Relaxed structures: VCuAl

In VCuAl, one V atom in 8 was replaced by Zr, Ta or W. All runs used one cell of 24 atoms, in which the atoms and the lattice relaxed.

VCuAl (P4/nmm), relaxed in r2SCAN+SOC:
{"group": "P4/nmm", "origin": 2, "cell": {"a": 3.066, "c": 8.436}, "sites": [["Al", "2c", 0.25, 0.25, 0.74], ["Cu", "2c", 0.25, 0.25, 0.4174], ["V", "2c", 0.25, 0.25, 0.0657]]}

VCuAl (P4/nmm), relaxed in HSE06:
{"group": "P4/nmm", "origin": 2, "cell": {"a": 3.065, "c": 8.518}, "sites": [["Al", "2c", 0.25, 0.25, 0.7444], ["Cu", "2c", 0.25, 0.25, 0.4154], ["V", "2c", 0.25, 0.25, 0.0639]]}

Zr substituting for V in VCuAl (P4/nmm), 1 in 8, relaxed in r2SCAN:
{"group": "I4mm", "cell": {"a": 6.217, "c": 17.017}, "sites": [["Al", "2a", 0, 0, 0.3646], ["Al", "2a", 0, 0, 0.8717], ["Al", "4b", 0, 0.5, 0.369], ["Al", "8c", 0.232, 0.232, 0.6327], ["Cu", "2a", 0, 0, 0.2101], ["Cu", "2a", 0, 0, 0.7149], ["Cu", "4b", 0, 0.5, 0.2081], ["Cu", "8c", 0.2469, 0.2469, 0.7912], ["V", "2a", 0, 0, 0.5261], ["V", "4b", 0, 0.5, 0.0332], ["V", "8c", 0.2399, 0.2399, 0.4632], ["Zr", "2a", 0, 0, 0.0435]]}

Zr substituting for V in VCuAl (P4/nmm), 1 in 8, relaxed in PBEsol:
{"group": "I4mm", "cell": {"a": 6.201, "c": 16.879}, "sites": [["Al", "2a", 0, 0, 0.3653], ["Al", "2a", 0, 0, 0.8713], ["Al", "4b", 0, 0.5, 0.369], ["Al", "8c", 0.2335, 0.2335, 0.6326], ["Cu", "2a", 0, 0, 0.2101], ["Cu", "2a", 0, 0, 0.7145], ["Cu", "4b", 0, 0.5, 0.2083], ["Cu", "8c", 0.2475, 0.2475, 0.7912], ["V", "2a", 0, 0, 0.5266], ["V", "4b", 0, 0.5, 0.0323], ["V", "8c", 0.2405, 0.2405, 0.4638], ["Zr", "2a", 0, 0, 0.0428]]}

Zr substituting for V in VCuAl (P4/nmm), 1 in 8, relaxed in HSE06:
{"group": "I4mm", "cell": {"a": 6.212, "c": 17.212}, "sites": [["Al", "2a", 0, 0, 0.365], ["Al", "2a", 0, 0, 0.8751], ["Al", "4b", 0, 0.5, 0.3714], ["Al", "8c", 0.2305, 0.2305, 0.6306], ["Cu", "2a", 0, 0, 0.2098], ["Cu", "2a", 0, 0, 0.7136], ["Cu", "4b", 0, 0.5, 0.2067], ["Cu", "8c", 0.245, 0.245, 0.7922], ["V", "2a", 0, 0, 0.5237], ["V", "4b", 0, 0.5, 0.033], ["V", "8c", 0.2389, 0.2389, 0.4638], ["Zr", "2a", 0, 0, 0.0442]]}

Ta substituting for V in VCuAl (P4/nmm), 1 in 8, relaxed in r2SCAN:
{"group": "I4mm", "cell": {"a": 6.193, "c": 16.886}, "sites": [["Al", "2a", 0, 0, 0.367], ["Al", "2a", 0, 0, 0.8713], ["Al", "4b", 0, 0.5, 0.3693], ["Al", "8c", 0.2404, 0.2404, 0.6314], ["Cu", "2a", 0, 0, 0.2078], ["Cu", "2a", 0, 0, 0.7114], ["Cu", "4b", 0, 0.5, 0.2091], ["Cu", "8c", 0.2482, 0.2482, 0.7915], ["Ta", "2a", 0, 0, 0.0395], ["V", "2a", 0, 0, 0.5299], ["V", "4b", 0, 0.5, 0.0316], ["V", "8c", 0.245, 0.245, 0.4654]]}

Ta substituting for V in VCuAl (P4/nmm), 1 in 8, relaxed in PBEsol:
{"group": "I4mm", "cell": {"a": 6.175, "c": 16.786}, "sites": [["Al", "2a", 0, 0, 0.3671], ["Al", "2a", 0, 0, 0.8711], ["Al", "4b", 0, 0.5, 0.3693], ["Al", "8c", 0.2409, 0.2409, 0.6314], ["Cu", "2a", 0, 0, 0.2078], ["Cu", "2a", 0, 0, 0.7114], ["Cu", "4b", 0, 0.5, 0.2091], ["Cu", "8c", 0.2484, 0.2484, 0.7915], ["Ta", "2a", 0, 0, 0.039], ["V", "2a", 0, 0, 0.5298], ["V", "4b", 0, 0.5, 0.0314], ["V", "8c", 0.2449, 0.2449, 0.4656]]}

Ta substituting for V in VCuAl (P4/nmm), 1 in 8, relaxed in HSE06:
{"group": "I4mm", "cell": {"a": 6.2, "c": 17.032}, "sites": [["Al", "2a", 0, 0, 0.3694], ["Al", "2a", 0, 0, 0.874], ["Al", "4b", 0, 0.5, 0.3712], ["Al", "8c", 0.2385, 0.2385, 0.6291], ["Cu", "2a", 0, 0, 0.2074], ["Cu", "2a", 0, 0, 0.7104], ["Cu", "4b", 0, 0.5, 0.2079], ["Cu", "8c", 0.2473, 0.2473, 0.7925], ["Ta", "2a", 0, 0, 0.0404], ["V", "2a", 0, 0, 0.5287], ["V", "4b", 0, 0.5, 0.0296], ["V", "8c", 0.2454, 0.2454, 0.4664]]}

W substituting for V in VCuAl (P4/nmm), 1 in 8, relaxed in r2SCAN:
{"group": "I4mm", "cell": {"a": 6.168, "c": 16.854}, "sites": [["Al", "2a", 0, 0, 0.3688], ["Al", "2a", 0, 0, 0.8699], ["Al", "4b", 0, 0.5, 0.3692], ["Al", "8c", 0.2461, 0.2461, 0.6308], ["Cu", "2a", 0, 0, 0.2075], ["Cu", "2a", 0, 0, 0.7099], ["Cu", "4b", 0, 0.5, 0.2092], ["Cu", "8c", 0.2499, 0.2499, 0.7915], ["V", "2a", 0, 0, 0.5328], ["V", "4b", 0, 0.5, 0.031], ["V", "8c", 0.2483, 0.2483, 0.4665], ["W", "2a", 0, 0, 0.0372]]}

W substituting for V in VCuAl (P4/nmm), 1 in 8, relaxed in PBEsol:
{"group": "I4mm", "cell": {"a": 6.15, "c": 16.758}, "sites": [["Al", "2a", 0, 0, 0.3686], ["Al", "2a", 0, 0, 0.87], ["Al", "4b", 0, 0.5, 0.3692], ["Al", "8c", 0.2458, 0.2458, 0.6309], ["Cu", "2a", 0, 0, 0.2074], ["Cu", "2a", 0, 0, 0.7099], ["Cu", "4b", 0, 0.5, 0.2092], ["Cu", "8c", 0.2499, 0.2499, 0.7915], ["V", "2a", 0, 0, 0.5324], ["V", "4b", 0, 0.5, 0.0309], ["V", "8c", 0.2481, 0.2481, 0.4666], ["W", "2a", 0, 0, 0.0373]]}

W substituting for V in VCuAl (P4/nmm), 1 in 8, relaxed in r2SCAN+SOC:
{"group": "I4mm", "cell": {"a": 6.168, "c": 16.852}, "sites": [["Al", "2a", 0, 0, 0.3688], ["Al", "2a", 0, 0, 0.8699], ["Al", "4b", 0, 0.5, 0.3692], ["Al", "8c", 0.246, 0.246, 0.6308], ["Cu", "2a", 0, 0, 0.2075], ["Cu", "2a", 0, 0, 0.7099], ["Cu", "4b", 0, 0.5, 0.2092], ["Cu", "8c", 0.2499, 0.2499, 0.7915], ["V", "2a", 0, 0, 0.5328], ["V", "4b", 0, 0.5, 0.031], ["V", "8c", 0.2483, 0.2483, 0.4665], ["W", "2a", 0, 0, 0.0374]]}

W substituting for V in VCuAl (P4/nmm), 1 in 8, relaxed in HSE06:
{"group": "I4mm", "cell": {"a": 6.166, "c": 17.023}, "sites": [["Al", "2a", 0, 0, 0.3714], ["Al", "2a", 0, 0, 0.872], ["Al", "4b", 0, 0.5, 0.371], ["Al", "8c", 0.2455, 0.2455, 0.6288], ["Cu", "2a", 0, 0, 0.2063], ["Cu", "2a", 0, 0, 0.709], ["Cu", "4b", 0, 0.5, 0.2084], ["Cu", "8c", 0.2498, 0.2498, 0.2925], ["V", "2a", 0, 0, 0.5324], ["V", "4b", 0, 0.5, 0.0293], ["V", "8c", 0.2483, 0.2483, 0.4673], ["W", "2a", 0, 0, 0.0371]]}
